Relaxed structures: ZrTiPt2Si2

In ZrTiPt2Si2, a fraction x of the Pt atoms was replaced by Pd. Every composition used one cell of 12 atoms with 4 of these sites, and the atoms and the lattice relaxed.

Zr2Ti2PdPt3Si4 (Fmm2), relaxed in PBEsol (our DFT code):
{"group": "Fmm2", "cell": {"a": 8.41, "b": 8.417, "c": 11.913}, "sites": [["Pd", "4a", 0, 0, 0.1316], ["Pt", "4a", 0, 0, 0.6308], ["Pt", "8b", 0.25, 0.25, 0.3688], ["Si", "8c", 0, 0.2487, 0.4996], ["Si", "8d", 0.2494, 0, 0.7503], ["Ti", "8c", 0, 0.249, 0.2492], ["Zr", "8d", 0.2473, 0, 0.0009]]}

Zr2Ti2PdPt3Si4 (Fmm2), relaxed in r2SCAN (our DFT code):
{"group": "Fmm2", "cell": {"a": 8.456, "b": 8.463, "c": 11.976}, "sites": [["Pd", "4a", 0, 0, 0.1319], ["Pt", "4a", 0, 0, 0.6309], ["Pt", "8b", 0.25, 0.25, 0.3686], ["Si", "8c", 0, 0.2483, 0.4994], ["Si", "8d", 0.249, 0, 0.7504], ["Ti", "8c", 0, 0.249, 0.2492], ["Zr", "8d", 0.2471, 0, 0.001]]}

Zr2Ti2PdPt3Si4 (Fmm2), relaxed in r2SCAN+D3(BJ) (our DFT code):
{"group": "Fmm2", "cell": {"a": 8.418, "b": 8.425, "c": 11.922}, "sites": [["Pd", "4a", 0, 0, 0.1319], ["Pt", "4a", 0, 0, 0.6309], ["Pt", "8b", 0.25, 0.25, 0.3686], ["Si", "8c", 0, 0.2482, 0.4994], ["Si", "8d", 0.249, 0, 0.7504], ["Ti", "8c", 0, 0.2488, 0.2492], ["Zr", "8d", 0.2469, 0, 0.001]]}

ZrTiPdPtSi2 (I212121), relaxed in PBEsol (our DFT code):
{"group": "I2_12_12_1", "cell": {"a": 5.941, "b": 5.941, "c": 11.897}, "sites": [["Pd", "4c", 0, 0.25, 0.1185], ["Pt", "4c", 0, 0.25, 0.6192], ["Si", "4a", 0.2476, 0, 0.75], ["Si", "4b", 0.25, 0.499, 0.5], ["Ti", "4b", 0.25, 0.0019, 0], ["Zr", "4a", 0.2448, 0.5, 0.25]]}

ZrTiPdPtSi2 (I212121), relaxed in r2SCAN (our DFT code):
{"group": "I2_12_12_1", "cell": {"a": 5.975, "b": 5.975, "c": 11.962}, "sites": [["Pd", "4c", 0, 0.25, 0.6182], ["Pt", "4c", 0, 0.25, 0.1191], ["Si", "4a", 0.2469, 0, 0.25], ["Si", "4b", 0.25, 0.4982, 0], ["Ti", "4b", 0.25, 0.002, 0.5], ["Zr", "4a", 0.2445, 0.5, 0.75]]}

ZrTiPdPtSi2 (I212121), relaxed in LDA (GPAW):
{"group": "I2_12_12_1", "cell": {"a": 5.898, "b": 5.898, "c": 11.81}, "sites": [["Pd", "4c", 0, 0.25, 0.1313], ["Pt", "4c", 0, 0.25, 0.6306], ["Si", "4a", 0.2495, 0.5, 0.75], ["Si", "4b", 0.25, 0.0019, 0.5], ["Ti", "4a", 0.248, 0, 0.25], ["Zr", "4b", 0.25, 0.4952, 0]]}

ZrTiPdPtSi2 (I212121), relaxed in r2SCAN+D3(BJ) (our DFT code):
{"group": "I2_12_12_1", "cell": {"a": 5.947, "b": 5.948, "c": 11.907}, "sites": [["Pd", "4c", 0, 0.25, 0.1182], ["Pt", "4c", 0, 0.25, 0.6191], ["Si", "4a", 0.2468, 0, 0.75], ["Si", "4b", 0.25, 0.4982, 0.5], ["Ti", "4b", 0.25, 0.0022, 0], ["Zr", "4a", 0.2442, 0.5, 0.25]]}

ZrTiPdPtSi2 (I212121), relaxed in MS1 (VASP):
{"group": "I2_12_12_1", "cell": {"a": 5.969, "b": 5.97, "c": 11.936}, "sites": [["Pd", "4c", 0, 0.25, 0.1186], ["Pt", "4c", 0, 0.25, 0.6196], ["Si", "4a", 0.2468, 0, 0.75], ["Si", "4b", 0.25, 0.4983, 0.5], ["Ti", "4b", 0.25, 0.0012, 0], ["Zr", "4a", 0.2451, 0.5, 0.25]]}

Zr2Ti2Pd3PtSi4 (Fmm2), relaxed in PBEsol (our DFT code):
{"group": "Fmm2", "cell": {"a": 8.387, "b": 8.395, "c": 11.881}, "sites": [["Pd", "4a", 0, 0, 0.3685], ["Pd", "8b", 0.25, 0.25, 0.1311], ["Pt", "4a", 0, 0, 0.8692], ["Si", "8c", 0, 0.2496, 0.7502], ["Si", "8d", 0.2489, 0, 0.9997], ["Ti", "8d", 0.2491, 0, 0.2493], ["Zr", "8c", 0, 0.2475, 0.5008]]}

Zr2Ti2Pd3PtSi4 (Fmm2), relaxed in r2SCAN (our DFT code):
{"group": "Fmm2", "cell": {"a": 8.437, "b": 8.445, "c": 11.949}, "sites": [["Pd", "4a", 0, 0, 0.3683], ["Pd", "8b", 0.25, 0.25, 0.1313], ["Pt", "4a", 0, 0, 0.869], ["Si", "8c", 0, 0.2492, 0.7503], ["Si", "8d", 0.2485, 0, 0.9996], ["Ti", "8d", 0.2491, 0, 0.2493], ["Zr", "8c", 0, 0.2474, 0.5008]]}

Zr2Ti2Pd3PtSi4 (Fmm2), relaxed in r2SCAN+D3(BJ) (our DFT code):
{"group": "Fmm2", "cell": {"a": 8.397, "b": 8.405, "c": 11.893}, "sites": [["Pd", "4a", 0, 0, 0.3682], ["Pd", "8b", 0.25, 0.25, 0.1313], ["Pt", "4a", 0, 0, 0.869], ["Si", "8c", 0, 0.2492, 0.7503], ["Si", "8d", 0.2485, 0, 0.9996], ["Ti", "8d", 0.249, 0, 0.2492], ["Zr", "8c", 0, 0.2472, 0.5009]]}

ZrTiPd2Si2 (P-4m2), relaxed in r2SCAN+D3(BJ) (our DFT code):
{"group": "P-4m2", "cell": {"a": 4.195, "c": 5.939}, "sites": [["Pd", "2g", 0, 0.5, 0.2373], ["Si", "1a", 0, 0, 0], ["Si", "1c", 0.5, 0.5, 0.5], ["Ti", "1b", 0.5, 0.5, 0], ["Zr", "1d", 0, 0, 0.5]]}

ZrTiPd2Si2 (P-4m2), relaxed in MS1 (VASP):
{"group": "P-4m2", "cell": {"a": 4.214, "c": 5.96}, "sites": [["Pd", "2g", 0, 0.5, 0.2382], ["Si", "1a", 0, 0, 0], ["Si", "1c", 0.5, 0.5, 0.5], ["Ti", "1b", 0.5, 0.5, 0], ["Zr", "1d", 0, 0, 0.5]]}
